Relaxed structures: CaLaPTe

In CaLaPTe, every La atom was replaced by Y or Gd. Each began in the structure of CaLaPTe, and the atoms and the lattice relaxed within its symmetry.

CaLaPTe (R3m), relaxed in PBEsol (our DFT code):
{"group": "R3m", "cell": {"a": 4.325, "c": 21.385}, "sites": [["Ca", "3a", 0, 0, 0.9997], ["La", "3a", 0, 0, 0.4787], ["P", "3a", 0, 0, 0.7425], ["Te", "3a", 0, 0, 0.2431]]}

CaLaPTe (R3m), relaxed in SG4 (VASP):
{"group": "R3m", "cell": {"a": 4.318, "c": 21.367}, "sites": [["Ca", "3a", 0, 0, 0.0002], ["La", "3a", 0, 0, 0.5213], ["P", "3a", 0, 0, 0.2574], ["Te", "3a", 0, 0, 0.7571]]}

CaLaPTe (R3m), relaxed in AM05+U (VASP):
{"group": "R3m", "cell": {"a": 4.335, "c": 21.46}, "sites": [["Ca", "3a", 0, 0, 0.0001], ["La", "3a", 0, 0, 0.5214], ["P", "3a", 0, 0, 0.2572], ["Te", "3a", 0, 0, 0.7572]]}

CaLaPTe (R3m), relaxed in HSE12 (our DFT code):
{"group": "R3m", "cell": {"a": 4.371, "c": 21.713}, "sites": [["Ca", "3a", 0, 0, 0], ["La", "3a", 0, 0, 0.4785], ["P", "3a", 0, 0, 0.7427], ["Te", "3a", 0, 0, 0.2428]]}

CaLaPTe (R3m), relaxed in LDA (CP2K):
{"group": "R3m", "cell": {"a": 4.302, "c": 21.219}, "sites": [["Ca", "3a", 0, 0, 0.0007], ["La", "3a", 0, 0, 0.5211], ["P", "3a", 0, 0, 0.2582], ["Te", "3a", 0, 0, 0.756]]}

CaYPTe (R3m), relaxed in SG4 (VASP):
{"group": "R3m", "cell": {"a": 4.153, "c": 21.085}, "sites": [["Ca", "3a", 0, 0, 0.0011], ["P", "3a", 0, 0, 0.7455], ["Te", "3a", 0, 0, 0.2385], ["Y", "3a", 0, 0, 0.4789]]}

CaYPTe (R3m), relaxed in AM05+U (VASP):
{"group": "R3m", "cell": {"a": 4.167, "c": 21.144}, "sites": [["Ca", "3a", 0, 0, 0.9989], ["P", "3a", 0, 0, 0.2543], ["Te", "3a", 0, 0, 0.7617], ["Y", "3a", 0, 0, 0.5212]]}

CaYPTe (R3m), relaxed in r2SCAN (our DFT code):
{"group": "R3m", "cell": {"a": 4.217, "c": 21.344}, "sites": [["Ca", "3a", 0, 0, 0.0011], ["P", "3a", 0, 0, 0.7456], ["Te", "3a", 0, 0, 0.2385], ["Y", "3a", 0, 0, 0.4788]]}

CaYPTe (R3m), relaxed in HSE12 (our DFT code):
{"group": "R3m", "cell": {"a": 4.204, "c": 21.349}, "sites": [["Ca", "3a", 0, 0, 0.9986], ["P", "3a", 0, 0, 0.2543], ["Te", "3a", 0, 0, 0.7619], ["Y", "3a", 0, 0, 0.5212]]}

CaYPTe (R3m), relaxed in LDA (CP2K):
{"group": "R3m", "cell": {"a": 4.126, "c": 20.826}, "sites": [["Ca", "3a", 0, 0, 0.9994], ["P", "3a", 0, 0, 0.2545], ["Te", "3a", 0, 0, 0.7611], ["Y", "3a", 0, 0, 0.521]]}

CaGdPTe (R3m), spin-polarized, relaxed in AM05+U (VASP):
{"group": "R3m", "cell": {"a": 4.2, "c": 21.224}, "sites": [["Ca", "3a", 0, 0, 0.0008], ["Gd", "3a", 0, 0, 0.4788], ["P", "3a", 0, 0, 0.7451], ["Te", "3a", 0, 0, 0.2394]]}

CaGdPTe (R3m), spin-polarized, relaxed in r2SCAN (our DFT code):
{"group": "R3m", "cell": {"a": 4.245, "c": 21.411}, "sites": [["Ca", "3a", 0, 0, 0.0007], ["Gd", "3a", 0, 0, 0.4787], ["P", "3a", 0, 0, 0.7452], ["Te", "3a", 0, 0, 0.2394]]}

CaGdPTe (R3m), spin-polarized, relaxed in HSE12 (our DFT code):
{"group": "R3m", "cell": {"a": 4.24, "c": 21.425}, "sites": [["Ca", "3a", 0, 0, 0.9991], ["Gd", "3a", 0, 0, 0.5213], ["P", "3a", 0, 0, 0.2549], ["Te", "3a", 0, 0, 0.7607]]}

CaGdPTe (R3m), spin-polarized, relaxed in HSE06 (VASP):
{"group": "R3m", "cell": {"a": 4.238, "c": 21.415}, "sites": [["Ca", "3a", 0, 0, 0.0009], ["Gd", "3a", 0, 0, 0.4787], ["P", "3a", 0, 0, 0.7452], ["Te", "3a", 0, 0, 0.2392]]}

CaYPTe (R3m), held on the lattice of CaLaPTe, relaxed in PBEsol (our DFT code):
{"group": "R3m", "cell": {"a": 4.325, "c": 21.385}, "sites": [["Ca", "3a", 0, 0, 0.0014], ["P", "3a", 0, 0, 0.7469], ["Te", "3a", 0, 0, 0.2374], ["Y", "3a", 0, 0, 0.4784]]}

CaYPTe (R3m), held on the lattice of CaLaPTe, relaxed in AM05+U (VASP):
{"group": "R3m", "cell": {"a": 4.335, "c": 21.46}, "sites": [["Ca", "3a", 0, 0, 0.0016], ["P", "3a", 0, 0, 0.7471], ["Te", "3a", 0, 0, 0.2371], ["Y", "3a", 0, 0, 0.4783]]}

CaYPTe (R3m), held on the lattice of CaLaPTe, relaxed in r2SCAN (our DFT code):
{"group": "R3m", "cell": {"a": 4.385, "c": 21.727}, "sites": [["Ca", "3a", 0, 0, 0.0015], ["P", "3a", 0, 0, 0.7469], ["Te", "3a", 0, 0, 0.2373], ["Y", "3a", 0, 0, 0.4783]]}

CaYPTe (R3m), held on the lattice of CaLaPTe, relaxed in HSE12 (our DFT code):
{"group": "R3m", "cell": {"a": 4.372, "c": 21.712}, "sites": [["Ca", "3a", 0, 0, 0.9981], ["P", "3a", 0, 0, 0.253], ["Te", "3a", 0, 0, 0.7633], ["Y", "3a", 0, 0, 0.5216]]}

CaYPTe (R3m), held on the lattice of CaLaPTe, relaxed in HSE06 (VASP):
{"group": "R3m", "cell": {"a": 4.371, "c": 21.703}, "sites": [["Ca", "3a", 0, 0, 0.9982], ["P", "3a", 0, 0, 0.2529], ["Te", "3a", 0, 0, 0.7633], ["Y", "3a", 0, 0, 0.5217]]}
